Relaxed structures: TiCo2Ni

Biaxial strain was applied to TiCo2Ni in the (100) plane. Positive strain is tensile. The atoms and the rest of the lattice relaxed, so that the only stress is the imposed one.

TiCo2Ni (P4/mmm), -1.6% biaxial strain in the (100) plane, spin-polarized, relaxed in PBEsol (VASP):
{"group": "Pmmm", "cell": {"a": 3.482, "b": 3.492, "c": 3.614}, "sites": [["Co", "1d", 0.5, 0, 0.5], ["Co", "1f", 0.5, 0.5, 0], ["Ni", "1g", 0, 0.5, 0.5], ["Ti", "1a", 0, 0, 0]]}

TiCo2Ni (P4/mmm), -0.8% biaxial strain in the (100) plane, spin-polarized, relaxed in PBEsol (VASP):
{"group": "Pmmm", "cell": {"a": 3.51, "b": 3.52, "c": 3.581}, "sites": [["Co", "1d", 0.5, 0, 0.5], ["Co", "1f", 0.5, 0.5, 0], ["Ni", "1g", 0, 0.5, 0.5], ["Ti", "1a", 0, 0, 0]]}

TiCo2Ni (P4/mmm), +0.8% biaxial strain in the (100) plane, spin-polarized, relaxed in PBEsol (VASP):
{"group": "Pmmm", "cell": {"a": 3.516, "b": 3.567, "c": 3.577}, "sites": [["Co", "1f", 0.5, 0.5, 0], ["Co", "1g", 0, 0.5, 0.5], ["Ni", "1d", 0.5, 0, 0.5], ["Ti", "1a", 0, 0, 0]]}

TiCo2Ni (P4/mmm), +1.6% biaxial strain in the (100) plane, spin-polarized, relaxed in PBEsol (VASP):
{"group": "Pmmm", "cell": {"a": 3.485, "b": 3.595, "c": 3.605}, "sites": [["Co", "1f", 0.5, 0.5, 0], ["Co", "1g", 0, 0.5, 0.5], ["Ni", "1d", 0.5, 0, 0.5], ["Ti", "1a", 0, 0, 0]]}

TiCo2Ni (P4/mmm), +1.6% biaxial strain in the (100) plane, other dimensions held, spin-polarized, relaxed in PBEsol (VASP):
{"group": "Pmmm", "cell": {"a": 3.549, "b": 3.595, "c": 3.605}, "sites": [["Co", "1f", 0.5, 0.5, 0], ["Co", "1g", 0, 0.5, 0.5], ["Ni", "1d", 0.5, 0, 0.5], ["Ti", "1a", 0, 0, 0]]}
